Relaxed structures: TiVSi2

Superlattices of TiVSi2 and TiVGe2 were built with (001) interfaces. Each has n planes of Si and then n of Ge, and n was varied. Indices refer to the conventional cell of the ordered crystal (Immm). Each stands free: its atoms and lattice relaxed, so the two kinds of layer share one in-plane lattice. The two pure crystals are given unstrained, in the same structure.

TiVSi2 (Immm), relaxed in r2SCAN (VASP):
{"group": "Immm", "cell": {"a": 3.443, "b": 4.259, "c": 7.442}, "sites": [["Si", "4j", 0, 0.5, 0.2527], ["Ti", "2c", 0, 0, 0.5], ["V", "2a", 0, 0, 0]]}

TiVSiGe (Pmmn), 1 + 1 superlattice, unstable to distortion according to a learned potential, relaxed in PBEsol (GPAW):
{"group": "Pmmn", "origin": 2, "cell": {"a": 3.479, "b": 4.402, "c": 7.401}, "sites": [["Ge", "2b", 0.25, 0.75, 0.5028], ["Si", "2b", 0.25, 0.75, 0.9975], ["Ti", "2a", 0.25, 0.25, 0.7574], ["V", "2a", 0.25, 0.25, 0.2407]]}

TiVSiGe (Pmmm), 2 + 2 superlattice, unstable to distortion according to a learned potential, relaxed in PBEsol (GPAW):
{"group": "Pmmm", "cell": {"a": 3.47, "b": 4.392, "c": 14.863}, "sites": [["Ge", "2r", 0, 0.5, 0.3735], ["Ge", "2s", 0.5, 0, 0.3709], ["Si", "2r", 0, 0.5, 0.1208], ["Si", "2s", 0.5, 0, 0.1234], ["Ti", "1a", 0, 0, 0], ["Ti", "1c", 0, 0, 0.5], ["Ti", "2t", 0.5, 0.5, 0.2441], ["V", "1f", 0.5, 0.5, 0], ["V", "1h", 0.5, 0.5, 0.5], ["V", "2q", 0, 0, 0.243]]}

TiVGe2 (Immm), unstable to distortion according to a learned potential, relaxed in r2SCAN (VASP):
{"group": "Immm", "cell": {"a": 3.541, "b": 4.579, "c": 7.436}, "sites": [["Ge", "4j", 0, 0.5, 0.253], ["Ti", "2c", 0, 0, 0.5], ["V", "2a", 0, 0, 0]]}

TiVGe2 (Immm), unstable to distortion according to a learned potential, relaxed in PBEsol (GPAW):
{"group": "Immm", "cell": {"a": 3.507, "b": 4.533, "c": 7.443}, "sites": [["Ge", "4j", 0, 0.5, 0.2529], ["Ti", "2c", 0, 0, 0.5], ["V", "2a", 0, 0, 0]]}
